Computed properties of TiCrSb (Pnma)

TiCrSb was modelled from ZrCrP (Pnma) by replacing P by Sb, then replacing Zr by Ti.

PBEsol: plane-wave DFT (VASP), gave the structure
PET-OMat-S: machine-learned potential, relaxed for itself
LDA: all-electron DFT (Elk), at the PBEsol geometry

Computing times, on virtual CPUs of a shared AMD EPYC server
Method | k-points | One run
PBEsol (VASP) | 5×8×4 | not given
LDA (Elk) | 5×8×4 | 95 min on 8 CPUs
mBEEF (VASP) | 5×8×4 | not given
r2SCAN (our DFT code) | 5×8×4 | not given
HSE06 (VASP) | 3×5×2 | not given
PET-OMat-S | n/a | under 1 s on 1 CPU
PBEsol+DMFT (w2dynamics) | 10×6×4 | not given
One run is the wall time to compute the 12-atom cell from scratch, at fixed geometry with those k-points, plus any analysis of its bands, orbitals and charges, which differs between methods. DMFT's k-points and times are for primitive cells, which can have fewer atoms, and one run covers its bands and all the iterations of its loop.

A machine-learned potential finds that this structure, once disturbed, distorts and gains at least 20 meV per atom. The density of states is a broadened average over interpolated bands, and can be 20% or more from the value at the Fermi level itself. Bulk TiCrSb was computed with one antiparallel order, which can lower its symmetry. At its relaxed geometry under PBEsol, the parallel order ends about 80 meV per magnetic atom higher, and no other order was tried.

Method | Formation energy (eV/atom) | Volume per atom (Å³) | Density of states within 0.4 eV of E_F (states/eV per atom)
PBEsol | −0.162 | 16.88 | 0.91
PET-OMat-S | −0.112 | 17.45 | n/a
LDA | n/a | n/a | 1.00

It has no band gap in PBEsol, and the states at the Fermi level are mainly Cr d and Ti d. The hybrid HSE06 in our DFT code has no result, as its electronic state failed the program's own checks. Dynamical mean-field theory (PBEsol+DMFT in w2dynamics; U = 4.5 eV and J = 0.7 eV on Cr d; U = 3.7 eV and J = 0.57 eV on Ti d; a static U of 2 eV on Sb p) describes the paramagnet at 600 K. Such results depend on U and J, and some true Mott insulators stay metals. The paramagnet is a metal whose quasiparticles are damped, so its mass enhancement is rough. It has a mass enhancement of 2.1 and unscreened d moments of up to 1.3 μB.

At 0 K, r2SCAN in our DFT code finds no imaginary vibration at the zone centre, though PET-OMat-S finds it unstable, with imaginary vibration at the zone centre (down to 114i cm⁻¹).

The crystal is orthorhombic (Pnma). Its primitive cell in POSCAR format:
TiCrSb
1.0
0 0 6.7002
3.8926 0 0
0 7.7659 0
Sb Cr Ti
4 4 4
Direct
0.7325 0.25 0.3643
0.2675 0.75 0.6357
0.7675 0.75 0.8643
0.2325 0.25 0.1357
0.609 0.25 0.0447
0.391 0.75 0.9553
0.891 0.75 0.5447
0.109 0.25 0.4553
0.5489 0.25 0.6867
0.4511 0.75 0.3133
0.9511 0.75 0.1867
0.0489 0.25 0.8133